TiW2AlC2 (P63/mmc)

The starting structure is a calculated one from the Open Quantum Materials Database.

Method
VASP relaxed the cell in r2SCAN, with PBE PAW potentials (C, Al, Ti_sv, W_sv), a 520 eV cutoff, Gaussian smearing of 0.1 eV. That geometry also served for the hybrid HSE06 (VASP). A copy was also relaxed with the machine-learned potential SevenNet-l3i5.

Computing times, on virtual CPUs of a shared Intel Xeon server
Method | k-points | One run
r2SCAN (VASP) | 12×12×2 | not given
r2SCAN (GPAW) | 12×12×2 | 4.5 min on 8 CPUs
SCAN+rVV10 (VASP) | 12×12×2 | not given
LAK (VASP) | 12×12×2 | not given
HSE06 (VASP) | 12×12×2 | not given
SevenNet-l3i5 | n/a | under 1 s on 1 CPU
PBEsol+DMFT (w2dynamics) | 16×16×2 | not given
One run is the wall time to compute the 12-atom cell from scratch, at fixed geometry with those k-points, plus any analysis of its bands, orbitals and charges, which differs between methods. HSE06 (VASP) takes its exact exchange from every second k-point along each axis. DMFT's k-points and times are for primitive cells, which can have fewer atoms, and one run covers its bands and all the iterations of its loop.

The formation energy's elemental references include diamond-cubic C. HSE06 tends to make a metal's bands too wide and its moments too large, so a GGA is often nearer to measurement. The density of states is a broadened average over interpolated bands, and can be 20% or more from the value at the Fermi level itself.

Properties
Formation energy (eV/atom): r2SCAN gives −0.469, SevenNet-l3i5 gives −0.354
Volume per atom (Å³): r2SCAN gives 12.10, SevenNet-l3i5 gives 12.47
Bulk modulus (GPa): SevenNet-l3i5 gives 213
Density of states within 0.4 eV of E_F (states/eV per atom): r2SCAN gives 0.41, HSE06 gives 0.33

It has no band gap in r2SCAN, and the states at the Fermi level are mainly W d. It has none in HSE06 either. Dynamical mean-field theory (PBEsol+DMFT in w2dynamics; U = 3.7 eV and J = 0.57 eV on Ti d) describes the paramagnet at 600 K. Such results depend on U and J. The paramagnet is a Fermi liquid. It has a mass enhancement of 1.0 and no large unscreened d moment.

Stability
At 0 K, SevenNet-l3i5 finds no imaginary vibration in a supercell of 48 atoms.

Structure
The crystal is hexagonal (P63/mmc). Its primitive cell in POSCAR format:
TiW2AlC2
1.0
-1.491 2.5825 0
-1.491 -2.5825 0
0 0 18.8553
C Al Ti W
4 2 2 4
Direct
0.3333 0.6667 0.5681
0.6667 0.3333 0.4319
0.6667 0.3333 0.0681
0.3333 0.6667 0.9319
0 0 0.25
0 0 0.75
0 0 0
0 0 0.5
0.3333 0.6667 0.1339
0.6667 0.3333 0.8661
0.6667 0.3333 0.6339
0.3333 0.6667 0.3661